Relaxed structures: LuBi

Films of LuBi with (001) faces were cut to different thicknesses. Each has the bulk's composition, and bare surfaces. The in-plane lattice was held at the bulk's, and all atoms relaxed.

LuBi (Fm-3m), relaxed in r2SCAN (VASP):
{"group": "Fm-3m", "cell": {"a": 6.206}, "sites": [["Bi", "4a", 0, 0, 0], ["Lu", "4b", 0, 0, 0.5]]}

LuBi (Fm-3m), relaxed in vdW-DF-cx (SIESTA):
{"group": "Fm-3m", "cell": {"a": 6.155}, "sites": [["Bi", "4a", 0, 0, 0], ["Lu", "4b", 0, 0, 0.5]]}

The (001) surface of LuBi (Fm-3m), 9.2 Å film, relaxed in r2SCAN (VASP):
6
Lattice="4.3883 0 0 0 4.3883 0 0 0 19.1342" pbc="T T F"
Bi 2.194 2.194 6.332
Lu 0 0 6.586
Bi 0 0 9.567
Lu 2.194 2.194 9.567
Lu 0 0 12.549
Bi 2.194 2.194 12.802

The (001) surface of LuBi (Fm-3m), 9.2 Å film, relaxed in vdW-DF-cx (SIESTA):
6
Lattice="4.3521 0 0 0 4.3521 0 0 0 19.1342" pbc="T T F"
Bi 2.176 2.176 6.355
Lu 0 0 6.609
Bi 0 0 9.567
Lu 2.176 2.176 9.567
Lu 0 0 12.525
Bi 2.176 2.176 12.78

The (001) surface of LuBi (Fm-3m), 12.3 Å film, relaxed in r2SCAN (VASP):
8
Lattice="4.3883 0 0 0 4.3883 0 0 0 22.2013" pbc="T T F"
Bi 2.194 2.194 6.264
Lu 0 0 6.625
Lu 2.194 2.194 9.44
Bi 0 0 9.637
Bi 2.194 2.194 12.564
Lu 0 0 12.761
Lu 2.194 2.194 15.577
Bi 0 0 15.937

The (001) surface of LuBi (Fm-3m), 12.3 Å film, relaxed in vdW-DF-cx (SIESTA):
8
Lattice="4.3521 0 0 0 4.3521 0 0 0 22.2013" pbc="T T F"
Bi 2.176 2.176 6.282
Lu 0 0 6.684
Lu 2.176 2.176 9.434
Bi 0 0 9.673
Bi 2.176 2.176 12.528
Lu 0 0 12.767
Lu 2.176 2.176 15.518
Bi 0 0 15.919

The (001) surface of LuBi (Fm-3m), 15.3 Å film, relaxed in r2SCAN (VASP):
10
Lattice="4.3883 0 0 0 4.3883 0 0 0 25.2685" pbc="T T F"
Bi 2.194 2.194 6.268
Lu 0 0 6.573
Lu 2.194 2.194 9.474
Bi 0 0 9.567
Lu 0 0 12.634
Bi 2.194 2.194 12.634
Bi 0 0 15.701
Lu 2.194 2.194 15.794
Lu 0 0 18.696
Bi 2.194 2.194 19.001

The (001) surface of LuBi (Fm-3m), 15.3 Å film, relaxed in vdW-DF-cx (SIESTA):
10
Lattice="4.3521 0 0 0 4.3521 0 0 0 25.2685" pbc="T T F"
Bi 2.176 2.176 6.308
Lu 0 0 6.627
Lu 2.176 2.176 9.503
Bi 0 0 9.598
Lu 0 0 12.634
Bi 2.176 2.176 12.634
Bi 0 0 15.67
Lu 2.176 2.176 15.765
Lu 0 0 18.641
Bi 2.176 2.176 18.96

The (001) surface of LuBi (Fm-3m), 18.4 Å film, relaxed in r2SCAN (VASP):
12
Lattice="4.3883 0 0 0 4.3883 0 0 0 28.3356" pbc="T T F"
Bi 2.194 2.194 6.238
Lu 0 0 6.572
Lu 2.194 2.194 9.43
Bi 0 0 9.571
Bi 2.194 2.194 12.57
Lu 0 0 12.666
Lu 2.194 2.194 15.67
Bi 0 0 15.766
Bi 2.194 2.194 18.764
Lu 0 0 18.905
Lu 2.194 2.194 21.764
Bi 0 0 22.098

The (001) surface of LuBi (Fm-3m), 18.4 Å film, relaxed in PBEsol (VASP):
12
Lattice="4.3373 0 0 0 4.3373 0 0 0 28.3356" pbc="T T F"
Bi 2.169 2.169 6.306
Lu 0 0 6.667
Lu 2.169 2.169 9.476
Bi 0 0 9.644
Bi 2.169 2.169 12.569
Lu 0 0 12.705
Lu 2.169 2.169 15.631
Bi 0 0 15.766
Bi 2.169 2.169 18.692
Lu 0 0 18.86
Lu 2.169 2.169 21.669
Bi 0 0 22.03

The (001) surface of LuBi (Fm-3m), 18.4 Å film, relaxed in vdW-DF-cx (SIESTA):
12
Lattice="4.3521 0 0 0 4.3521 0 0 0 28.3356" pbc="T T F"
Bi 2.176 2.176 6.286
Lu 0 0 6.652
Lu 2.176 2.176 9.46
Bi 0 0 9.631
Bi 2.176 2.176 12.568
Lu 0 0 12.7
Lu 2.176 2.176 15.636
Bi 0 0 15.767
Bi 2.176 2.176 18.704
Lu 0 0 18.875
Lu 2.176 2.176 21.684
Bi 0 0 22.05
